Relaxed structures: PbMg4SeTe4

In PbMg4SeTe4 at 4 GPa, every Pb atom was replaced by Ge or Cd. Each began in the structure of PbMg4SeTe4, and the atoms and the lattice relaxed at 4 GPa within its symmetry.

PbMg4SeTe4 (I4/mmm), at 4 GPa, relaxed in AM05 (SIESTA):
{"group": "I4/mmm", "cell": {"a": 4.145, "c": 29.228}, "sites": [["Mg", "4e", 0, 0, 0.2043], ["Mg", "4e", 0, 0, 0.4045], ["Pb", "2a", 0, 0, 0], ["Se", "2b", 0, 0, 0.5], ["Te", "4e", 0, 0, 0.1051], ["Te", "4e", 0, 0, 0.3022]]}

GeMg4SeTe4 (I4/mmm), at 4 GPa, relaxed in r2SCAN (our DFT code):
{"group": "I4/mmm", "cell": {"a": 4.065, "c": 28.866}, "sites": [["Ge", "2a", 0, 0, 0], ["Mg", "4e", 0, 0, 0.2022], ["Mg", "4e", 0, 0, 0.4062], ["Se", "2b", 0, 0, 0.5], ["Te", "4e", 0, 0, 0.1001], ["Te", "4e", 0, 0, 0.3023]]}

GeMg4SeTe4 (I4/mmm), at 4 GPa, relaxed in PBEsol (our DFT code):
{"group": "I4/mmm", "cell": {"a": 4.033, "c": 28.613}, "sites": [["Ge", "2a", 0, 0, 0], ["Mg", "4e", 0, 0, 0.2027], ["Mg", "4e", 0, 0, 0.4064], ["Se", "2b", 0, 0, 0.5], ["Te", "4e", 0, 0, 0.1004], ["Te", "4e", 0, 0, 0.3029]]}

CdMg4SeTe4 (I4/mmm), at 4 GPa, relaxed in r2SCAN (our DFT code):
{"group": "I4/mmm", "cell": {"a": 4.086, "c": 28.765}, "sites": [["Cd", "2a", 0, 0, 0], ["Mg", "4e", 0, 0, 0.2021], ["Mg", "4e", 0, 0, 0.4069], ["Se", "2b", 0, 0, 0.5], ["Te", "4e", 0, 0, 0.0998], ["Te", "4e", 0, 0, 0.3023]]}

CdMg4SeTe4 (I4/mmm), at 4 GPa, relaxed in PBEsol (our DFT code):
{"group": "I4/mmm", "cell": {"a": 4.053, "c": 28.531}, "sites": [["Cd", "2a", 0, 0, 0], ["Mg", "4e", 0, 0, 0.2025], ["Mg", "4e", 0, 0, 0.407], ["Se", "2b", 0, 0, 0.5], ["Te", "4e", 0, 0, 0.1], ["Te", "4e", 0, 0, 0.3028]]}

CdMg4SeTe4 (I4/mmm), at 4 GPa, relaxed in AM05 (SIESTA):
{"group": "I4/mmm", "cell": {"a": 4.078, "c": 28.724}, "sites": [["Cd", "2a", 0, 0, 0], ["Mg", "4e", 0, 0, 0.2025], ["Mg", "4e", 0, 0, 0.407], ["Se", "2b", 0, 0, 0.5], ["Te", "4e", 0, 0, 0.1], ["Te", "4e", 0, 0, 0.3028]]}
